Ta2PdSi2 (Immm)

This crystal was derived from Zr2PdSi2 (Immm) by replacing Zr by Ta.

How was it computed?
Structure relaxed by r2SCAN in our DFT code. Relaxed separately: the hybrid HSE06 (our DFT code), PBEsol (our DFT code) and the machine-learned potential PET-OMat-S.

Computing times, on virtual CPUs of a shared AMD EPYC server
Method | k-points | One run
r2SCAN (our DFT code) | 11×11×11 | 65 s on 1 CPU
r2SCAN (VASP) | 11×11×11 | not given
PBEsol (our DFT code) | 11×11×11 | 51 s on 1 CPU
mBEEF (VASP) | 11×11×11 | not given
r2SCAN+SOC (our DFT code) | 11×11×11 | 63 s on 2 CPUs
HSE06 (our DFT code) | 9×9×9 | 38 s on 6 CPUs
PET-OMat-S | n/a | under 1 s on 1 CPU
PBEsol+DMFT (w2dynamics) | 10×10×10 | not given
One run is the wall time to compute the 5-atom cell from scratch, at fixed geometry with those k-points, plus any analysis of its bands, orbitals and charges, which differs between methods. DMFT's k-points and times are for primitive cells, which can have fewer atoms, and one run covers its bands and all the iterations of its loop.

HSE06 tends to make a metal's bands too wide and its moments too large, so a GGA is often nearer to measurement. The density of states is a broadened average over interpolated bands, and can be 20% or more from the value at the Fermi level itself.

Where are the atoms?
data_Ta2PdSi2
_symmetry_space_group_name_H-M 'Immm'
_symmetry_Int_Tables_number 71
_cell_length_a 3.773
_cell_length_b 5.197
_cell_length_c 7.65
_cell_angle_alpha 90
_cell_angle_beta 90
_cell_angle_gamma 90
loop_
_atom_site_label
_atom_site_fract_x
_atom_site_fract_y
_atom_site_fract_z
Si1 0 0.2764 0
Ta1 0 0 0.3016
Pd1 0.5 0 0

What does the calculation predict?
Property | r2SCAN | HSE06 | PBEsol | PET-OMat-S
Formation energy (eV/atom) | −0.595 | −0.698 | −0.640 | −0.544
Volume per atom (Å³) | 15.00 | 14.96 | 14.86 | 15.36
Bulk modulus (GPa) | n/a | 226 | 223 | 193
Density of states at E_F (states/eV per atom) | 0.26 | 0.20 | 0.29 | n/a
Shear modulus (GPa) | n/a | 117 | 115 | 84
Debye temperature from elasticity (K) | n/a | 426 | 423 | 365
Highest phonon at Γ (cm⁻¹) | 502 | 506 | 504 | 475

It has no band gap in r2SCAN, and the states at the Fermi level are mainly Ta d. It has none in HSE06 either. Dynamical mean-field theory (PBEsol+DMFT in w2dynamics; U = 5.1 eV and J = 0.7 eV on Pd d) describes the paramagnet at 600 K. Such results depend on U and J. The paramagnet is a Fermi liquid. It has a mass enhancement of 1.0 and no large unscreened d moment.

What is known of its stability?
At 0 K, r2SCAN finds no imaginary vibration at the zone centre.